Se4S5 (P1)

This crystal was modelled from Te (P3121) by replacing 55.6% of the Te by S in an ordered pattern, then replacing Te by Se.

We optimised the atoms and lattice with plane-wave r2SCAN+D3(BJ) in VASP. We then ran the hybrid HSE06@PBE (GPAW) on the result.

Computing times, on virtual CPUs of a shared Intel Xeon server
Method | k-points | One run
r2SCAN+D3(BJ) (VASP) | 4×4×4 | not given
r2SCAN+D3(BJ) (GPAW) | 4×4×4 | 95 s on 6 CPUs
MS2 (GPAW) | 4×4×4 | 90 s on 6 CPUs
HSE06@PBE (GPAW) | 2×2×2 | 36 s on 2 CPUs
One run is the wall time to compute the 9-atom cell from scratch, at fixed geometry with those k-points, plus any analysis of its bands, orbitals and charges, which differs between methods.

The formation energy's elemental references include the S8 molecule.

{"space_group": "P1 (No. 1)", "abc_angstrom": [6.356, 6.413, 6.442], "angles": [73.42, 72.78, 72.18], "sites": [["Se", "1a", 0.2585, 0.0406, 0.0343], ["S", "1a", 0.5735, 0.3706, 0.3867], ["Se", "1a", 0.9251, 0.7089, 0.7036], ["S", "1a", 0.1521, 0.3565, 0.1555], ["Se", "1a", 0.4836, 0.6978, 0.4848], ["S", "1a", 0.823, 0.0243, 0.8332], ["Se", "1a", 0.2517, 0.2615, 0.48], ["S", "1a", 0.6008, 0.6037, 0.7999], ["S", "1a", 0.9317, 0.9361, 0.122]]}

Band gap (eV): r2SCAN+D3(BJ) gives 1.72, HSE06@PBE gives 2.29
Formation energy (eV/atom): r2SCAN+D3(BJ) gives −0.008
Volume per atom (Å³): r2SCAN+D3(BJ) gives 25.92

In r2SCAN+D3(BJ) the gap is indirect; the valence edge is mainly S p and Se p; the conduction edge is mainly Se p and S p. Rev-vdW-DF2 in the program VASP disagrees on the band gap, giving 1.12 eV.

At 0 K, the machine-learned potential PET-OMat-S+D3(BJ) finds no imaginary vibration in a supercell of 72 atoms.